Relaxed structures: Sr14CaMg

One point defect at a time was put into Sr14CaMg: Mg-on-Sr antisite (site 3 of 5); Ca-on-Sr antisite (site 3 of 5); Sr vacancy (site 4 of 5). The perfect cell has 32 atoms. Its lattice was held, and the atoms relaxed.

A neutral Mg-on-Sr antisite (site 3 of 5) in Sr14CaMg (P4/mmm), 32-atom cell, relaxed in r2SCAN:
{"group": "Fmmm", "cell": {"a": 17.071, "b": 17.071, "c": 23.338}, "sites": [["Ca", "8h", 0, 0.2495, 0], ["Mg", "4b", 0, 0, 0.5], ["Mg", "8g", 0.2414, 0, 0], ["Sr", "4a", 0, 0, 0], ["Sr", "8c", 0, 0.25, 0.25], ["Sr", "8d", 0.25, 0, 0.25], ["Sr", "8e", 0.25, 0.25, 0], ["Sr", "8f", 0.25, 0.25, 0.25], ["Sr", "8i", 0, 0, 0.2495], ["Sr", "32p", 0.1231, 0.1171, 0.3898], ["Sr", "32p", 0.1281, 0.1238, 0.1174]]}

A neutral Mg-on-Sr antisite (site 3 of 5) in Sr14CaMg (P4/mmm), 32-atom cell, relaxed in PBEsol:
{"group": "Fmmm", "cell": {"a": 16.588, "b": 16.588, "c": 22.797}, "sites": [["Ca", "8h", 0, 0.2498, 0.5], ["Mg", "4b", 0, 0, 0.5], ["Mg", "8g", 0.2431, 0, 0], ["Sr", "4a", 0, 0, 0], ["Sr", "8c", 0, 0.25, 0.25], ["Sr", "8d", 0.25, 0, 0.25], ["Sr", "8e", 0.25, 0.25, 0], ["Sr", "8f", 0.25, 0.25, 0.25], ["Sr", "8i", 0, 0, 0.2499], ["Sr", "32p", 0.1234, 0.1181, 0.3884], ["Sr", "32p", 0.1276, 0.124, 0.1182]]}

A neutral Ca-on-Sr antisite (site 3 of 5) in Sr14CaMg (P4/mmm), 32-atom cell, relaxed in r2SCAN:
{"group": "Fmmm", "cell": {"a": 17.071, "b": 17.071, "c": 23.338}, "sites": [["Ca", "4b", 0, 0, 0.5], ["Ca", "8h", 0, 0.2485, 0.5], ["Mg", "8g", 0.2496, 0, 0.5], ["Sr", "4a", 0, 0, 0], ["Sr", "8c", 0, 0.25, 0.25], ["Sr", "8d", 0.25, 0, 0.25], ["Sr", "8e", 0.25, 0.25, 0], ["Sr", "8f", 0.25, 0.25, 0.25], ["Sr", "8i", 0, 0, 0.2496], ["Sr", "32p", 0.126, 0.121, 0.384], ["Sr", "32p", 0.1275, 0.1231, 0.1176]]}

A neutral Ca-on-Sr antisite (site 3 of 5) in Sr14CaMg (P4/mmm), 32-atom cell, relaxed in PBEsol:
{"group": "Fmmm", "cell": {"a": 16.588, "b": 16.588, "c": 22.797}, "sites": [["Ca", "4b", 0, 0, 0.5], ["Ca", "8h", 0, 0.2485, 0.5], ["Mg", "8g", 0.2491, 0, 0.5], ["Sr", "4a", 0, 0, 0], ["Sr", "8c", 0, 0.25, 0.25], ["Sr", "8d", 0.25, 0, 0.25], ["Sr", "8e", 0.25, 0.25, 0], ["Sr", "8f", 0.25, 0.25, 0.25], ["Sr", "8i", 0, 0, 0.2497], ["Sr", "32p", 0.1259, 0.1215, 0.3831], ["Sr", "32p", 0.1272, 0.1233, 0.1183]]}

A neutral Sr vacancy (site 4 of 5) in Sr14CaMg (P4/mmm), 32-atom cell, relaxed in r2SCAN:
{"group": "Fmmm", "cell": {"a": 17.071, "b": 17.071, "c": 23.338}, "sites": [["Ca", "8c", 0, 0.25, 0.25], ["Mg", "8d", 0.25, 0, 0.25], ["Sr", "4a", 0, 0, 0], ["Sr", "8e", 0.25, 0.25, 0], ["Sr", "8f", 0.25, 0.25, 0.25], ["Sr", "8g", 0.2437, 0, 0.5], ["Sr", "8h", 0, 0.2443, 0.5], ["Sr", "8i", 0, 0, 0.2456], ["Sr", "32p", 0.1263, 0.1219, 0.3662], ["Sr", "32p", 0.1284, 0.124, 0.13]]}

A neutral Sr vacancy (site 4 of 5) in Sr14CaMg (P4/mmm), 32-atom cell, relaxed in PBEsol:
{"group": "Fmmm", "cell": {"a": 16.588, "b": 16.588, "c": 22.797}, "sites": [["Ca", "8c", 0, 0.25, 0.25], ["Mg", "8d", 0.25, 0, 0.25], ["Sr", "4a", 0, 0, 0], ["Sr", "8e", 0.25, 0.25, 0], ["Sr", "8f", 0.25, 0.25, 0.25], ["Sr", "8g", 0.2439, 0, 0.5], ["Sr", "8h", 0, 0.2447, 0.5], ["Sr", "8i", 0, 0, 0.2466], ["Sr", "32p", 0.1258, 0.1222, 0.3678], ["Sr", "32p", 0.128, 0.1241, 0.1297]]}
